Relaxed structures: Fe2CoAl

In Fe2CoAl, one Al atom in 8 was replaced by Si or Zn. All runs used one cell of 32 atoms, in which the atoms and the lattice relaxed.

Fe2CoAl (Pmmm), spin-polarized, relaxed in PBEsol:
{"group": "Pmmm", "cell": {"a": 2.813, "b": 3.935, "c": 4.003}, "sites": [["Al", "1g", 0, 0.5, 0.5], ["Co", "1d", 0.5, 0, 0.5], ["Fe", "1a", 0, 0, 0], ["Fe", "1f", 0.5, 0.5, 0]]}

Si substituting for Al in Fe2CoAl (Pmmm), 1 in 8, spin-polarized, relaxed in PBEsol:
{"group": "Immm", "cell": {"a": 7.856, "b": 7.973, "c": 11.236}, "sites": [["Al", "2a", 0, 0, 0], ["Al", "2b", 0, 0.5, 0.5], ["Al", "2d", 0, 0.5, 0], ["Al", "4i", 0, 0, 0.249], ["Al", "4j", 0, 0.5, 0.2501], ["Co", "8m", 0.2457, 0, 0.3776], ["Co", "8m", 0.2496, 0.5, 0.3748], ["Fe", "8k", 0.25, 0.25, 0.25], ["Fe", "8l", 0, 0.2456, 0.3774], ["Fe", "8l", 0, 0.2504, 0.1252], ["Fe", "8n", 0.2487, 0.2489, 0], ["Si", "2c", 0, 0, 0.5]]}

Zn substituting for Al in Fe2CoAl (Pmmm), 1 in 8, spin-polarized, relaxed in PBEsol:
{"group": "Immm", "cell": {"a": 7.873, "b": 8.007, "c": 11.26}, "sites": [["Al", "2a", 0, 0, 0], ["Al", "2b", 0, 0.5, 0.5], ["Al", "2d", 0, 0.5, 0], ["Al", "4i", 0, 0, 0.2496], ["Al", "4j", 0, 0.5, 0.2499], ["Co", "8m", 0.2496, 0.5, 0.126], ["Co", "8m", 0.2498, 0.5, 0.3752], ["Fe", "8k", 0.25, 0.25, 0.25], ["Fe", "8l", 0, 0.2495, 0.3748], ["Fe", "8l", 0, 0.25, 0.1251], ["Fe", "8n", 0.2498, 0.2509, 0], ["Zn", "2c", 0, 0, 0.5]]}
